Relaxed structures: In4NAs3

In In4NAs3, one N atom in 4 was replaced by C, Si or P. All runs used one cell of 32 atoms, in which the atoms and the lattice relaxed.

In4NAs3 (P-4m2), relaxed in r2SCAN+D3(BJ)-ATM:
{"group": "P-4m2", "cell": {"a": 4.125, "c": 11.458}, "sites": [["As", "1d", 0, 0, 0.5], ["As", "2f", 0.5, 0.5, 0.2239], ["In", "2g", 0, 0.5, 0.086], ["In", "2g", 0, 0.5, 0.6388], ["N", "1a", 0, 0, 0]]}

C substituting for N in In4NAs3 (P-4m2), 1 in 4, relaxed in r2SCAN:
{"group": "I-4m2", "cell": {"a": 8.207, "c": 23.5}, "sites": [["As", "2c", 0, 0.5, 0.25], ["As", "2d", 0, 0.5, 0.75], ["As", "4e", 0, 0, 0.2472], ["As", "16j", 0.2462, 0.2489, 0.3867], ["C", "2a", 0, 0, 0], ["In", "8i", 0, 0.2463, 0.3175], ["In", "8i", 0, 0.2478, 0.0437], ["In", "8i", 0, 0.2509, 0.5433], ["In", "8i", 0, 0.2526, 0.8207], ["N", "2b", 0, 0, 0.5], ["N", "4f", 0, 0.5, 0.0008]]}

C substituting for N in In4NAs3 (P-4m2), 1 in 4, relaxed in PBEsol:
{"group": "I-4m2", "cell": {"a": 8.163, "c": 23.475}, "sites": [["As", "2c", 0, 0.5, 0.25], ["As", "2d", 0, 0.5, 0.75], ["As", "4e", 0, 0, 0.2468], ["As", "16j", 0.2457, 0.2491, 0.3867], ["C", "2a", 0, 0, 0], ["In", "8i", 0, 0.2457, 0.3173], ["In", "8i", 0, 0.2471, 0.0436], ["In", "8i", 0, 0.2511, 0.5432], ["In", "8i", 0, 0.2531, 0.8209], ["N", "2b", 0, 0, 0.5], ["N", "4f", 0, 0.5, 0.001]]}

C substituting for N in In4NAs3 (P-4m2), 1 in 4, relaxed in r2SCAN+D3(BJ)-ATM:
{"group": "I-4m2", "cell": {"a": 8.188, "c": 23.353}, "sites": [["As", "2c", 0, 0.5, 0.25], ["As", "2d", 0, 0.5, 0.75], ["As", "4e", 0, 0, 0.2472], ["As", "16j", 0.2463, 0.2491, 0.3869], ["C", "2a", 0, 0, 0], ["In", "8i", 0, 0.2464, 0.3176], ["In", "8i", 0, 0.2485, 0.0434], ["In", "8i", 0, 0.2506, 0.5433], ["In", "8i", 0, 0.2526, 0.8207], ["N", "2b", 0, 0, 0.5], ["N", "4f", 0, 0.5, 0.0007]]}

Si substituting for N in In4NAs3 (P-4m2), 1 in 4, relaxed in r2SCAN:
{"group": "I-4m2", "cell": {"a": 8.409, "c": 23.16}, "sites": [["As", "2c", 0, 0.5, 0.25], ["As", "2d", 0, 0.5, 0.75], ["As", "4e", 0, 0, 0.2444], ["As", "16j", 0.2432, 0.2464, 0.3854], ["In", "8i", 0, 0.2426, 0.3148], ["In", "8i", 0, 0.244, 0.5451], ["In", "8i", 0, 0.2537, 0.821], ["In", "8i", 0, 0.2817, 0.0484], ["N", "2b", 0, 0, 0.5], ["N", "4f", 0, 0.5, 0.5019], ["Si", "2a", 0, 0, 0]]}

Si substituting for N in In4NAs3 (P-4m2), 1 in 4, relaxed in PBEsol:
{"group": "I-4m2", "cell": {"a": 8.374, "c": 23.079}, "sites": [["As", "2c", 0, 0.5, 0.25], ["As", "2d", 0, 0.5, 0.75], ["As", "4e", 0, 0, 0.244], ["As", "16j", 0.243, 0.2464, 0.3855], ["In", "8i", 0, 0.2422, 0.3147], ["In", "8i", 0, 0.2441, 0.5448], ["In", "8i", 0, 0.254, 0.8212], ["In", "8i", 0, 0.2818, 0.0483], ["N", "2b", 0, 0, 0.5], ["N", "4f", 0, 0.5, 0.5022], ["Si", "2a", 0, 0, 0]]}

Si substituting for N in In4NAs3 (P-4m2), 1 in 4, relaxed in r2SCAN+D3(BJ)-ATM:
{"group": "I-4m2", "cell": {"a": 8.379, "c": 23.065}, "sites": [["As", "2c", 0, 0.5, 0.25], ["As", "2d", 0, 0.5, 0.75], ["As", "4e", 0, 0, 0.2442], ["As", "16j", 0.2431, 0.2461, 0.3854], ["In", "8i", 0, 0.2424, 0.3147], ["In", "8i", 0, 0.2443, 0.5448], ["In", "8i", 0, 0.2539, 0.8211], ["In", "8i", 0, 0.2815, 0.0485], ["N", "2b", 0, 0, 0.5], ["N", "4f", 0, 0.5, 0.5019], ["Si", "2a", 0, 0, 0]]}

P substituting for N in In4NAs3 (P-4m2), 1 in 4, relaxed in r2SCAN:
{"group": "I-4m2", "cell": {"a": 8.356, "c": 23.299}, "sites": [["As", "2c", 0, 0.5, 0.25], ["As", "2d", 0, 0.5, 0.75], ["As", "4e", 0, 0, 0.2447], ["As", "16j", 0.2437, 0.2438, 0.3851], ["In", "8i", 0, 0.2425, 0.315], ["In", "8i", 0, 0.2469, 0.5438], ["In", "8i", 0, 0.2537, 0.8207], ["In", "8i", 0, 0.2767, 0.0512], ["N", "2b", 0, 0, 0.5], ["N", "4f", 0, 0.5, 0.0002], ["P", "2a", 0, 0, 0]]}

P substituting for N in In4NAs3 (P-4m2), 1 in 4, relaxed in PBEsol:
{"group": "I-4m2", "cell": {"a": 8.328, "c": 23.195}, "sites": [["As", "2c", 0, 0.5, 0.25], ["As", "2d", 0, 0.5, 0.75], ["As", "4e", 0, 0, 0.2445], ["As", "16j", 0.2436, 0.2436, 0.3852], ["In", "8i", 0, 0.2423, 0.315], ["In", "8i", 0, 0.2469, 0.5435], ["In", "8i", 0, 0.2538, 0.8209], ["In", "8i", 0, 0.2768, 0.0511], ["N", "2b", 0, 0, 0.5], ["N", "4f", 0, 0.5, 0], ["P", "2a", 0, 0, 0]]}

P substituting for N in In4NAs3 (P-4m2), 1 in 4, relaxed in r2SCAN+D3(BJ)-ATM:
{"group": "I-4m2", "cell": {"a": 8.327, "c": 23.198}, "sites": [["As", "2c", 0, 0.5, 0.25], ["As", "2d", 0, 0.5, 0.75], ["As", "4e", 0, 0, 0.2445], ["As", "16j", 0.2435, 0.2436, 0.6148], ["In", "8i", 0, 0.2423, 0.315], ["In", "8i", 0, 0.2471, 0.5436], ["In", "8i", 0, 0.2538, 0.8208], ["In", "8i", 0, 0.2765, 0.0513], ["N", "2b", 0, 0, 0.5], ["N", "4f", 0, 0.5, 0.0001], ["P", "2a", 0, 0, 0]]}
